Relaxed structures: Ga3AlP4

Hydrostatic pressure was applied to Ga3AlP4. The atoms and the lattice relaxed at each pressure.

Ga3AlP4 (Amm2), relaxed in LDA (GPAW):
{"group": "Amm2", "cell": {"a": 3.846, "b": 7.689, "c": 10.865}, "sites": [["Al", "2b", 0.5, 0, 0.4997], ["Ga", "2b", 0.5, 0, 0.0002], ["Ga", "4d", 0, 0.2498, 0.25], ["P", "2a", 0, 0, 0.3757], ["P", "2a", 0, 0, 0.8751], ["P", "4e", 0.5, 0.2492, 0.6247]]}

Ga3AlP4 (Amm2), relaxed in rSCAN (GPAW):
{"group": "Amm2", "cell": {"a": 3.874, "b": 7.745, "c": 10.947}, "sites": [["Al", "2b", 0.5, 0, 0.4997], ["Ga", "2b", 0.5, 0, 0.0003], ["Ga", "4d", 0, 0.2497, 0.25], ["P", "2a", 0, 0, 0.3759], ["P", "2a", 0, 0, 0.8751], ["P", "4e", 0.5, 0.249, 0.6246]]}

Ga3AlP4 (Amm2), at 1.5 GPa, relaxed in PBEsol (VASP):
{"group": "Amm2", "cell": {"a": 3.83, "b": 7.659, "c": 10.824}, "sites": [["Al", "2b", 0.5, 0, 0.4998], ["Ga", "2b", 0.5, 0, 0.0002], ["Ga", "4d", 0, 0.25, 0.75], ["P", "2a", 0, 0, 0.3747], ["P", "2a", 0, 0, 0.8751], ["P", "4e", 0.5, 0.2498, 0.1252]]}

Ga3AlP4 (Amm2), at 1.5 GPa, relaxed in LDA (GPAW):
{"group": "Amm2", "cell": {"a": 3.825, "b": 7.649, "c": 10.808}, "sites": [["Al", "2b", 0.5, 0, 0.4997], ["Ga", "2b", 0.5, 0, 0.0002], ["Ga", "4d", 0, 0.2498, 0.25], ["P", "2a", 0, 0, 0.3757], ["P", "2a", 0, 0, 0.8751], ["P", "4e", 0.5, 0.2492, 0.6247]]}

Ga3AlP4 (Amm2), at 1.5 GPa, relaxed in rSCAN (GPAW):
{"group": "Amm2", "cell": {"a": 3.853, "b": 7.705, "c": 10.89}, "sites": [["Al", "2b", 0.5, 0, 0.4997], ["Ga", "2b", 0.5, 0, 0.0003], ["Ga", "4d", 0, 0.2497, 0.25], ["P", "2a", 0, 0, 0.3759], ["P", "2a", 0, 0, 0.8751], ["P", "4e", 0.5, 0.249, 0.6246]]}

Ga3AlP4 (Amm2), at 1.5 GPa, relaxed in PBE+D3 (CP2K):
{"group": "Amm2", "cell": {"a": 3.856, "b": 7.71, "c": 10.9}, "sites": [["Al", "2b", 0.5, 0, 0.4998], ["Ga", "2b", 0.5, 0, 0.0001], ["Ga", "4d", 0, 0.2498, 0.25], ["P", "2a", 0, 0, 0.3758], ["P", "2a", 0, 0, 0.875], ["P", "4e", 0.5, 0.2492, 0.6246]]}

Ga3AlP4 (Amm2), at 3 GPa, relaxed in PBEsol (VASP):
{"group": "Amm2", "cell": {"a": 3.81, "b": 7.619, "c": 10.767}, "sites": [["Al", "2b", 0.5, 0, 0.4998], ["Ga", "2b", 0.5, 0, 0.0002], ["Ga", "4d", 0, 0.25, 0.75], ["P", "2a", 0, 0, 0.3746], ["P", "2a", 0, 0, 0.8751], ["P", "4e", 0.5, 0.2498, 0.1252]]}

Ga3AlP4 (Amm2), at 3 GPa, relaxed in LDA (GPAW):
{"group": "Amm2", "cell": {"a": 3.807, "b": 7.611, "c": 10.754}, "sites": [["Al", "2b", 0.5, 0, 0.4997], ["Ga", "2b", 0.5, 0, 0.0002], ["Ga", "4d", 0, 0.2498, 0.25], ["P", "2a", 0, 0, 0.3757], ["P", "2a", 0, 0, 0.8751], ["P", "4e", 0.5, 0.2491, 0.6246]]}

Ga3AlP4 (Amm2), at 3 GPa, relaxed in rSCAN (GPAW):
{"group": "Amm2", "cell": {"a": 3.834, "b": 7.667, "c": 10.835}, "sites": [["Al", "2b", 0.5, 0, 0.4997], ["Ga", "2b", 0.5, 0, 0.0002], ["Ga", "4d", 0, 0.2497, 0.25], ["P", "2a", 0, 0, 0.3759], ["P", "2a", 0, 0, 0.8751], ["P", "4e", 0.5, 0.249, 0.6245]]}

Ga3AlP4 (Amm2), at 3 GPa, relaxed in PBE+D3 (CP2K):
{"group": "Amm2", "cell": {"a": 3.835, "b": 7.667, "c": 10.84}, "sites": [["Al", "2b", 0.5, 0, 0.4995], ["Ga", "2b", 0.5, 0, 0.0004], ["Ga", "4d", 0, 0.2497, 0.75], ["P", "2a", 0, 0, 0.3755], ["P", "2a", 0, 0, 0.8753], ["P", "4e", 0.5, 0.249, 0.6246]]}

Ga3AlP4 (Amm2), at 4.5 GPa, relaxed in PBEsol (VASP):
{"group": "Amm2", "cell": {"a": 3.791, "b": 7.581, "c": 10.714}, "sites": [["Al", "2b", 0.5, 0, 0.4998], ["Ga", "2b", 0.5, 0, 0.0002], ["Ga", "4d", 0, 0.2499, 0.75], ["P", "2a", 0, 0, 0.3746], ["P", "2a", 0, 0, 0.8751], ["P", "4e", 0.5, 0.2497, 0.1252]]}

Ga3AlP4 (Amm2), at 4.5 GPa, relaxed in LDA (GPAW):
{"group": "Amm2", "cell": {"a": 3.789, "b": 7.576, "c": 10.704}, "sites": [["Al", "2b", 0.5, 0, 0.4996], ["Ga", "2b", 0.5, 0, 0.0003], ["Ga", "4d", 0, 0.2498, 0.25], ["P", "2a", 0, 0, 0.3758], ["P", "2a", 0, 0, 0.8751], ["P", "4e", 0.5, 0.2491, 0.6246]]}

Ga3AlP4 (Amm2), at 4.5 GPa, relaxed in rSCAN (GPAW):
{"group": "Amm2", "cell": {"a": 3.817, "b": 7.631, "c": 10.785}, "sites": [["Al", "2b", 0.5, 0, 0.4997], ["Ga", "2b", 0.5, 0, 0.0003], ["Ga", "4d", 0, 0.2497, 0.25], ["P", "2a", 0, 0, 0.376], ["P", "2a", 0, 0, 0.8751], ["P", "4e", 0.5, 0.2489, 0.6245]]}

Ga3AlP4 (Amm2), at 4.5 GPa, relaxed in PBE+D3 (CP2K):
{"group": "Amm2", "cell": {"a": 3.815, "b": 7.627, "c": 10.783}, "sites": [["Al", "2b", 0.5, 0, 0.4993], ["Ga", "2b", 0.5, 0, 0.0006], ["Ga", "4d", 0, 0.2494, 0.75], ["P", "2a", 0, 0, 0.3752], ["P", "2a", 0, 0, 0.8756], ["P", "4e", 0.5, 0.2488, 0.6246]]}

Ga3AlP4 (Amm2), at 6 GPa, relaxed in PBEsol (VASP):
{"group": "Amm2", "cell": {"a": 3.774, "b": 7.546, "c": 10.664}, "sites": [["Al", "2b", 0.5, 0, 0.4998], ["Ga", "2b", 0.5, 0, 0.0001], ["Ga", "4d", 0, 0.2499, 0.75], ["P", "2a", 0, 0, 0.3745], ["P", "2a", 0, 0, 0.8751], ["P", "4e", 0.5, 0.2497, 0.1252]]}

Ga3AlP4 (Amm2), at 6 GPa, relaxed in LDA (GPAW):
{"group": "Amm2", "cell": {"a": 3.773, "b": 7.543, "c": 10.657}, "sites": [["Al", "2b", 0.5, 0, 0.4996], ["Ga", "2b", 0.5, 0, 0.0003], ["Ga", "4d", 0, 0.2498, 0.25], ["P", "2a", 0, 0, 0.3758], ["P", "2a", 0, 0, 0.8751], ["P", "4e", 0.5, 0.2491, 0.6246]]}

Ga3AlP4 (Amm2), at 6 GPa, relaxed in rSCAN (GPAW):
{"group": "Amm2", "cell": {"a": 3.8, "b": 7.598, "c": 10.738}, "sites": [["Al", "2b", 0.5, 0, 0.4996], ["Ga", "2b", 0.5, 0, 0.0003], ["Ga", "4d", 0, 0.2497, 0.25], ["P", "2a", 0, 0, 0.376], ["P", "2a", 0, 0, 0.8751], ["P", "4e", 0.5, 0.2489, 0.6245]]}

Ga3AlP4 (Amm2), at 6 GPa, relaxed in PBE+D3 (CP2K):
{"group": "Amm2", "cell": {"a": 3.797, "b": 7.59, "c": 10.731}, "sites": [["Al", "2b", 0.5, 0, 0.4991], ["Ga", "2b", 0.5, 0, 0.0008], ["Ga", "4d", 0, 0.2491, 0.75], ["P", "2a", 0, 0, 0.375], ["P", "2a", 0, 0, 0.8758], ["P", "4e", 0.5, 0.2486, 0.6247]]}
